Relaxed structures: Pb3SSe2

In Pb3SSe2, a fraction x of the Pb atoms was replaced by Sn. Every composition used one cell of 12 atoms with 6 of these sites, and the atoms and the lattice relaxed.

Pb3SSe2 (C2/m), relaxed in PBEsol (our DFT code):
{"group": "C2/m", "cell": {"a": 7.397, "b": 12.809, "c": 4.266, "beta": 125.21}, "sites": [["Pb", "2a", 0, 0, 0], ["Pb", "4g", 0, 0.3398, 0], ["S", "2d", 0, 0.5, 0.5], ["Se", "4h", 0, 0.1687, 0.5]]}

Pb3SSe2 (C2/m), relaxed in SOGGA (VASP):
{"group": "C2/m", "cell": {"a": 7.362, "b": 12.748, "c": 4.246, "beta": 125.21}, "sites": [["Pb", "2a", 0, 0, 0], ["Pb", "4g", 0, 0.3399, 0], ["S", "2d", 0, 0.5, 0.5], ["Se", "4h", 0, 0.1689, 0.5]]}

SnPb5S2Se4 (C2/m), relaxed in PBEsol (our DFT code):
{"group": "C2/m", "cell": {"a": 7.373, "b": 12.745, "c": 7.362, "beta": 109.61}, "sites": [["Pb", "2d", 0, 0.5, 0.5], ["Pb", "4g", 0, 0.3404, 0], ["Pb", "4h", 0, 0.1617, 0.5], ["S", "4i", 0.2448, 0, 0.7516], ["Se", "8j", 0.2461, 0.1663, 0.2463], ["Sn", "2a", 0, 0, 0]]}

SnPb5S2Se4 (C2/m), relaxed in SOGGA (VASP):
{"group": "C2/m", "cell": {"a": 7.325, "b": 12.681, "c": 7.326, "beta": 109.64}, "sites": [["Pb", "2d", 0, 0.5, 0.5], ["Pb", "4g", 0, 0.3408, 0], ["Pb", "4h", 0, 0.162, 0.5], ["S", "4i", 0.2441, 0, 0.7515], ["Se", "8j", 0.2456, 0.1663, 0.2459], ["Sn", "2a", 0, 0, 0]]}

SnPb5S2Se4 (C2/m), relaxed in r2SCAN (VASP):
{"group": "C2/m", "cell": {"a": 7.462, "b": 12.916, "c": 7.462, "beta": 109.62}, "sites": [["Pb", "2d", 0, 0.5, 0.5], ["Pb", "4g", 0, 0.3398, 0], ["Pb", "4h", 0, 0.1613, 0.5], ["S", "4i", 0.2456, 0, 0.7516], ["Se", "8j", 0.2465, 0.1661, 0.2468], ["Sn", "2a", 0, 0, 0]]}

Sn3Pb3S2Se4 (C2), relaxed in SOGGA (VASP):
{"group": "C2", "cell": {"a": 7.253, "b": 12.561, "c": 7.255, "beta": 109.49}, "sites": [["Pb", "2a", 0, 0.0007, 0], ["Pb", "2a", 0, 0.3414, 0], ["Pb", "2b", 0, 0.498, 0.5], ["S", "4c", 0.2444, 0.0028, 0.7444], ["Se", "4c", 0.2444, 0.8254, 0.2508], ["Se", "4c", 0.2462, 0.6715, 0.7467], ["Sn", "2a", 0, 0.6589, 0], ["Sn", "2b", 0, 0.16, 0.5], ["Sn", "2b", 0, 0.8416, 0.5]]}

Sn5PbS2Se4 (C2/m), relaxed in SOGGA (VASP):
{"group": "C2/m", "cell": {"a": 7.193, "b": 12.441, "c": 7.194, "beta": 109.52}, "sites": [["Pb", "2d", 0, 0.5, 0.5], ["S", "4i", 0.2438, 0, 0.751], ["Se", "8j", 0.2459, 0.1718, 0.2463], ["Sn", "2a", 0, 0, 0], ["Sn", "4g", 0, 0.342, 0], ["Sn", "4h", 0, 0.1601, 0.5]]}

Sn5PbS2Se4 (C2/m), relaxed in r2SCAN (VASP):
{"group": "C2/m", "cell": {"a": 7.322, "b": 12.659, "c": 7.318, "beta": 109.48}, "sites": [["Pb", "2d", 0, 0.5, 0.5], ["S", "4i", 0.2423, 0, 0.7484], ["Se", "8j", 0.2457, 0.1711, 0.2459], ["Sn", "2a", 0, 0, 0], ["Sn", "4g", 0, 0.3395, 0], ["Sn", "4h", 0, 0.1594, 0.5]]}

Sn3SSe2 (C2/m), relaxed in PBEsol (our DFT code):
{"group": "C2/m", "cell": {"a": 7.204, "b": 12.467, "c": 4.153, "beta": 125.18}, "sites": [["S", "2d", 0, 0.5, 0.5], ["Se", "4h", 0, 0.169, 0.5], ["Sn", "2a", 0, 0, 0], ["Sn", "4g", 0, 0.3402, 0]]}

Sn3SSe2 (C2/m), relaxed in SOGGA (VASP):
{"group": "C2/m", "cell": {"a": 7.163, "b": 12.392, "c": 4.13, "beta": 125.18}, "sites": [["S", "2d", 0, 0.5, 0.5], ["Se", "4h", 0, 0.1693, 0.5], ["Sn", "2a", 0, 0, 0], ["Sn", "4g", 0, 0.3404, 0]]}

Sn3SSe2 (C2/m), relaxed in r2SCAN (VASP):
{"group": "C2/m", "cell": {"a": 7.288, "b": 12.612, "c": 4.202, "beta": 125.19}, "sites": [["S", "2d", 0, 0.5, 0.5], ["Se", "4h", 0, 0.1687, 0.5], ["Sn", "2a", 0, 0, 0], ["Sn", "4g", 0, 0.3398, 0]]}
